Computed properties of Ti3Pd2Ni2P4 (Pm)

Ti3Pd2Ni2P4 was modelled from Zr3Pd2Ni2As4 (Pm) by replacing As by P, then replacing Zr by Ti.

r2SCAN: meta-GGA DFT (VASP), gave the structure
PBEsol: plane-wave DFT (VASP), relaxed for itself
MACE-MPA-0: machine-learned potential, relaxed for itself

Computing times, on virtual CPUs of a shared Intel Xeon server
Method | k-points | One run
r2SCAN (VASP) | 5×9×5 | not given
r2SCAN (GPAW) | 5×9×5 | 8.6 min on 8 CPUs
PBEsol (VASP) | 5×9×5 | not given
SCAN+rVV10 (VASP) | 5×9×5 | not given
HSEsol (VASP) | 3×5×3 | not given
HSE06 (VASP) | 3×5×3 | not given
MACE-MPA-0 | n/a | under 1 s on 1 CPU
One run is the wall time to compute the 11-atom cell from scratch, at fixed geometry with those k-points, plus any analysis of its bands, orbitals and charges, which differs between methods.

The properties listed below are for a state with no moment on Ni. The formation energy's elemental references include orthorhombic P. The density of states is a broadened average over interpolated bands, and can be 20% or more from the value at the Fermi level itself.

Monoclinic, Pm (No. 6), with a = 6.189 Å, b = 3.622 Å, c = 6.986 Å, β = 90.2°
Ni 1a (0.608, 0, 0.767), 1b (0.349, 1/2, 0.882)
P 1a (0.716, 0, 0.463), 1a (0.236, 0, 0.717), 1b (0.720, 1/2, 0.925), 1b (0.226, 1/2, 0.183)
Ti 1a (0.005, 0, 0.991), 1a (0.505, 0, 0.138), 1b (0.445, 1/2, 0.511)
Pd 1a (0.118, 0, 0.398), 1b (0.820, 1/2, 0.260)

Property | Method and value
Formation energy (eV/atom) | r2SCAN gives −0.971, PBEsol gives −0.985, MACE-MPA-0 gives −0.889
Volume per atom (Å³) | r2SCAN gives 14.24, PBEsol gives 13.94, MACE-MPA-0 gives 14.45
Bulk modulus (GPa) | MACE-MPA-0 gives 141
Density of states within 0.4 eV of E_F (states/eV per atom) | r2SCAN gives 0.40, PBEsol gives 0.44

It has no band gap in r2SCAN, and the states at the Fermi level are mainly Ti d and Ni d.

At 0 K, MACE-MPA-0 finds no imaginary vibration in a supercell of 44 atoms.